Relaxed structures: In4SnTe5

Films of In4SnTe5 were cut with (001), (100) or (110) faces. Each has the bulk's composition, and bare surfaces. Indices refer to the conventional cell of the ordered crystal (I4/mmm). On the cubic axes of the simpler crystal in which In and Sn aren't told apart, (001) is of the type {100}, (100) is of the type {110} and (110) is of the type {100}. The in-plane lattice was held at the bulk's, and all atoms relaxed.

The (001) surface of In4SnTe5 (I4/mmm), 15.5 Å film, relaxed in r2SCAN:
10
Lattice="4.4341 0 0 0 4.4341 0 0 0 25.364" pbc="T T F"
Te 0 0 6.188
In 2.217 2.217 6.469
In 0 0 9.362
Te 2.217 2.217 9.489
Te 0 0 12.682
Sn 2.217 2.217 12.682
Te 2.217 2.217 15.875
In 0 0 16.002
In 2.217 2.217 18.895
Te 0 0 19.176

The (001) surface of In4SnTe5 (I4/mmm), 15.5 Å film, relaxed in PBEsol:
10
Lattice="4.3784 0 0 0 4.3784 0 0 0 25.364" pbc="T T F"
Te 0 0 6.268
In 2.189 2.189 6.542
In 0 0 9.403
Te 2.189 2.189 9.536
Te 0 0 12.682
Sn 2.189 2.189 12.682
Te 2.189 2.189 15.828
In 0 0 15.96
In 2.189 2.189 18.822
Te 0 0 19.096

The (110) surface of In4SnTe5 (I4/mmm), 12.4 Å film, relaxed in r2SCAN:
40
Lattice="6.2708 0 0 -3.1354 15.6159 0 0 0 22.288" pbc="T T F"
Te 3.135 3.183 6.243
Te 0 6.27 6.214
Te 3.135 9.346 6.214
Te 0 12.433 6.243
Te 0 0 6.285
Sn 3.135 0 6.51
In 0 3.179 6.55
In 3.135 6.262 6.577
In 0 9.354 6.577
In 3.135 12.437 6.55
Sn 0 0 9.299
In 3.135 3.164 9.35
In 0 6.262 9.31
In 3.135 9.354 9.31
In 0 12.452 9.35
Te 3.135 0 9.487
Te 0 3.17 9.564
Te 3.135 6.259 9.569
Te 0 9.357 9.569
Te 3.135 12.445 9.564
Te 3.135 3.17 12.724
Te 0 6.259 12.719
Te 3.135 9.357 12.719
Te 0 12.445 12.724
Te 0 0 12.801
In 0 3.164 12.938
In 3.135 12.452 12.938
Sn 3.135 0 12.989
In 3.135 6.262 12.978
In 0 9.354 12.978
In 3.135 3.179 15.738
In 0 6.262 15.711
In 3.135 9.354 15.711
In 0 12.437 15.738
Sn 0 0 15.778
Te 3.135 0 16.003
Te 0 3.183 16.045
Te 3.135 12.433 16.045
Te 3.135 6.27 16.074
Te 0 9.346 16.074

The (110) surface of In4SnTe5 (I4/mmm), 12.4 Å film, relaxed in PBEsol:
40
Lattice="6.192 0 0 -3.096 15.4504 0 0 0 22.288" pbc="T T F"
Te 0 0 6.332
Te 3.096 3.131 6.314
Te 0 6.194 6.274
Te 3.096 9.257 6.274
Te 0 12.319 6.314
Sn 3.096 0 6.598
In 0 3.129 6.62
In 3.096 6.194 6.645
In 0 9.256 6.645
In 3.096 12.322 6.62
In 0 6.194 9.337
In 3.096 9.257 9.337
Sn 0 0 9.36
In 3.096 3.125 9.387
In 0 12.325 9.387
Te 3.096 0 9.573
Te 0 3.132 9.609
Te 3.096 6.191 9.616
Te 0 9.259 9.616
Te 3.096 12.318 9.609
Te 0 0 12.714
Te 3.096 3.132 12.679
Te 0 6.191 12.672
Te 3.096 9.259 12.672
Te 0 12.318 12.679
Sn 3.096 0 12.928
In 0 3.125 12.901
In 3.096 12.325 12.901
In 3.096 6.194 12.951
In 0 9.257 12.951
In 0 6.194 15.643
In 3.096 9.256 15.643
Sn 0 0 15.69
In 3.096 3.129 15.668
In 0 12.322 15.668
Te 3.096 0 15.956
Te 0 3.131 15.974
Te 3.096 6.194 16.014
Te 0 9.257 16.014
Te 3.096 12.319 15.974
